Relaxed structures: HfSiC2

In HfSiC2, every Hf atom was replaced by Ti or Zr. Each began in the structure of HfSiC2, and the atoms and the lattice relaxed within its symmetry.

HfSiC2 (P63mc), relaxed in PBEsol (VASP):
{"group": "P6_3mc", "cell": {"a": 3.28, "c": 11.11}, "sites": [["C", "2a", 0, 0, 0.0161], ["C", "2b", "1/3", "2/3", 0.2376], ["Hf", "2b", "1/3", "2/3", 0.4358], ["Si", "2a", 0, 0, 0.1865]]}

HfSiC2 (P63mc), relaxed in LDA (GPAW):
{"group": "P6_3mc", "cell": {"a": 3.258, "c": 11.051}, "sites": [["C", "2a", 0, 0, 0.0162], ["C", "2b", "1/3", "2/3", 0.2375], ["Hf", "2b", "1/3", "2/3", 0.4356], ["Si", "2a", 0, 0, 0.1867]]}

HfSiC2 (P63mc), relaxed in WC (SIESTA):
{"group": "P6_3mc", "cell": {"a": 3.296, "c": 11.149}, "sites": [["C", "2a", 0, 0, 0.0153], ["C", "2b", "1/3", "2/3", 0.2383], ["Hf", "2b", "1/3", "2/3", 0.4359], ["Si", "2a", 0, 0, 0.1864]]}

TiSiC2 (P63mc), relaxed in PBEsol (VASP):
{"group": "P6_3mc", "cell": {"a": 3.17, "c": 10.646}, "sites": [["C", "2a", 0, 0, 0.0097], ["C", "2b", "1/3", "2/3", 0.242], ["Si", "2a", 0, 0, 0.1885], ["Ti", "2b", "1/3", "2/3", 0.4359]]}

TiSiC2 (P63mc), relaxed in WC (SIESTA):
{"group": "P6_3mc", "cell": {"a": 3.188, "c": 10.695}, "sites": [["C", "2a", 0, 0, 0.009], ["C", "2b", "1/3", "2/3", 0.2426], ["Si", "2a", 0, 0, 0.1883], ["Ti", "2b", "1/3", "2/3", 0.4361]]}

ZrSiC2 (P63mc), relaxed in PBEsol (VASP):
{"group": "P6_3mc", "cell": {"a": 3.286, "c": 11.235}, "sites": [["C", "2a", 0, 0, 0.0178], ["C", "2b", "1/3", "2/3", 0.2362], ["Si", "2a", 0, 0, 0.1867], ["Zr", "2b", "1/3", "2/3", 0.4353]]}

ZrSiC2 (P63mc), relaxed in LDA (GPAW):
{"group": "P6_3mc", "cell": {"a": 3.259, "c": 11.141}, "sites": [["C", "2a", 0, 0, 0.0174], ["C", "2b", "1/3", "2/3", 0.2364], ["Si", "2a", 0, 0, 0.1869], ["Zr", "2b", "1/3", "2/3", 0.4353]]}

ZrSiC2 (P63mc), relaxed in WC (SIESTA):
{"group": "P6_3mc", "cell": {"a": 3.304, "c": 11.263}, "sites": [["C", "2a", 0, 0, 0.017], ["C", "2b", "1/3", "2/3", 0.2369], ["Si", "2a", 0, 0, 0.1867], ["Zr", "2b", "1/3", "2/3", 0.4354]]}

TiSiC2 (P63mc), held on the lattice of HfSiC2, relaxed in PBEsol (VASP):
{"group": "P6_3mc", "cell": {"a": 3.28, "c": 11.11}, "sites": [["C", "2a", 0, 0, 0.009], ["C", "2b", "1/3", "2/3", 0.2423], ["Si", "2a", 0, 0, 0.1876], ["Ti", "2b", "1/3", "2/3", 0.4371]]}

TiSiC2 (P63mc), held on the lattice of HfSiC2, relaxed in LDA (GPAW):
{"group": "P6_3mc", "cell": {"a": 3.258, "c": 11.051}, "sites": [["C", "2a", 0, 0, 0.0089], ["C", "2b", "1/3", "2/3", 0.2423], ["Si", "2a", 0, 0, 0.1878], ["Ti", "2b", "1/3", "2/3", 0.437]]}

TiSiC2 (P63mc), held on the lattice of HfSiC2, relaxed in WC (SIESTA):
{"group": "P6_3mc", "cell": {"a": 3.296, "c": 11.147}, "sites": [["C", "2a", 0, 0, 0.0082], ["C", "2b", "1/3", "2/3", 0.2431], ["Si", "2a", 0, 0, 0.1875], ["Ti", "2b", "1/3", "2/3", 0.4372]]}
